Hexagonal PbSrPt2O6 from first principles

PbSrPt2O6 was built from BaSrPt2O6 (P-6m2; itself made from BaNiO3 by substitution) by replacing Ba by Pb.

VASP relaxed the cell in r2SCAN, with PBE PAW potentials (O, Sr_sv, Pt, Pb_d), a 520 eV cutoff, Gaussian smearing of 0.02 eV. That geometry also served for the hybrid HSE06@PBE (GPAW). A copy was also relaxed with PBEsol (VASP) and the machine-learned potential MACE-MPA-0.

Computing times, on virtual CPUs of a shared AMD EPYC server
Method | k-points | One run
r2SCAN (VASP) | 6×6×5 | not given
r2SCAN (GPAW) | 6×6×5 | 5.7 min on 8 CPUs
PBEsol (VASP) | 6×6×5 | not given
mBJ (VASP) | 6×6×5 | not given
HSE06@PBE (GPAW) | 3×3×3 | 1.9 min on 4 CPUs
MACE-MPA-0 | n/a | under 1 s on 1 CPU
One run is the wall time to compute the 10-atom cell from scratch, at fixed geometry with those k-points, plus any analysis of its bands, orbitals and charges, which differs between methods.

A machine-learned potential finds that this structure, once disturbed, distorts and gains at least 92 meV per atom. Spin-orbit coupling is left out of the properties listed below, though the crystal holds Pb and Pt.

Method | Band gap (eV) | Formation energy (eV/atom) | Volume per atom (Å³) | Highest TO phonon at Γ (cm⁻¹)
r2SCAN | 1.30 | −1.198 | 14.24 | n/a
HSE06@PBE | 2.35 | n/a | n/a | n/a
PBEsol | 0.93 | −1.124 | 14.00 | 619
MACE-MPA-0 | n/a | −1.153 | 14.78 | 598

In r2SCAN the gap is indirect; the valence edge is mainly O p and Pt d.

At 0 K, PBEsol finds it unstable, with imaginary vibration at the zone centre (down to 68i cm⁻¹).

{"space_group": "P-6m2 (No. 187)", "abc_angstrom": [5.443, 5.443, 5.551], "angles": [90, 90, 120], "sites": [["O", "3k", 0.3148, 0.1574, 0.5], ["O", "3j", 0.1584, 0.3167, 0], ["Sr", "1d", 0.3333, 0.6667, 0.5], ["Pb", "1e", 0.6667, 0.3333, 0], ["Pt", "2g", 0, 0, 0.2501]]}